Relaxed structures: In5Ga3As5Sb3

In In5Ga3As5Sb3, every Ga atom was replaced by B or Al. Each began in the structure of In5Ga3As5Sb3, and the atoms and the lattice relaxed within its symmetry.

In5B3As5Sb3 (R3m), unstable to distortion according to a learned potential, relaxed in PBEsol (VASP):
{"group": "R3m", "cell": {"a": 4.026, "c": 83.833}, "sites": [["As", "3a", 0, 0, 0.2558], ["As", "3a", 0, 0, 0.5076], ["As", "3a", 0, 0, 0.6205], ["As", "3a", 0, 0, 0.7462], ["As", "3a", 0, 0, 0.9982], ["B", "3a", 0, 0, 0.3379], ["B", "3a", 0, 0, 0.5961], ["B", "3a", 0, 0, 0.8472], ["In", "3a", 0, 0, 0.0925], ["In", "3a", 0, 0, 0.2247], ["In", "3a", 0, 0, 0.4764], ["In", "3a", 0, 0, 0.7152], ["In", "3a", 0, 0, 0.9669], ["Sb", "3a", 0, 0, 0.1258], ["Sb", "3a", 0, 0, 0.365], ["Sb", "3a", 0, 0, 0.8742]]}

In5Al3As5Sb3 (R3m), relaxed in PBEsol (VASP):
{"group": "R3m", "cell": {"a": 4.307, "c": 85.007}, "sites": [["Al", "3a", 0, 0, 0.3397], ["Al", "3a", 0, 0, 0.5947], ["Al", "3a", 0, 0, 0.8444], ["As", "3a", 0, 0, 0.2535], ["As", "3a", 0, 0, 0.5032], ["As", "3a", 0, 0, 0.6236], ["As", "3a", 0, 0, 0.7486], ["As", "3a", 0, 0, 0.9985], ["In", "3a", 0, 0, 0.0923], ["In", "3a", 0, 0, 0.2225], ["In", "3a", 0, 0, 0.4722], ["In", "3a", 0, 0, 0.7177], ["In", "3a", 0, 0, 0.9673], ["Sb", "3a", 0, 0, 0.1253], ["Sb", "3a", 0, 0, 0.371], ["Sb", "3a", 0, 0, 0.8757]]}

In5Al3As5Sb3 (R3m), held on the lattice of In5Ga3As5Sb3, relaxed in r2SCAN (VASP):
{"group": "R3m", "cell": {"a": 4.327, "c": 85.338}, "sites": [["Al", "3a", 0, 0, 0.1555], ["Al", "3a", 0, 0, 0.4052], ["Al", "3a", 0, 0, 0.6602], ["As", "3a", 0, 0, 0.0015], ["As", "3a", 0, 0, 0.2515], ["As", "3a", 0, 0, 0.3765], ["As", "3a", 0, 0, 0.4968], ["As", "3a", 0, 0, 0.7466], ["In", "3a", 0, 0, 0.0327], ["In", "3a", 0, 0, 0.2823], ["In", "3a", 0, 0, 0.5279], ["In", "3a", 0, 0, 0.7776], ["In", "3a", 0, 0, 0.9078], ["Sb", "3a", 0, 0, 0.1243], ["Sb", "3a", 0, 0, 0.629], ["Sb", "3a", 0, 0, 0.8747]]}

In5Al3As5Sb3 (R3m), held on the lattice of In5Ga3As5Sb3, relaxed in PBEsol (VASP):
{"group": "R3m", "cell": {"a": 4.31, "c": 85.01}, "sites": [["Al", "3a", 0, 0, 0.3397], ["Al", "3a", 0, 0, 0.5947], ["Al", "3a", 0, 0, 0.8444], ["As", "3a", 0, 0, 0.2535], ["As", "3a", 0, 0, 0.5032], ["As", "3a", 0, 0, 0.6236], ["As", "3a", 0, 0, 0.7486], ["As", "3a", 0, 0, 0.9985], ["In", "3a", 0, 0, 0.0922], ["In", "3a", 0, 0, 0.2225], ["In", "3a", 0, 0, 0.4721], ["In", "3a", 0, 0, 0.7177], ["In", "3a", 0, 0, 0.9673], ["Sb", "3a", 0, 0, 0.1253], ["Sb", "3a", 0, 0, 0.371], ["Sb", "3a", 0, 0, 0.8757]]}
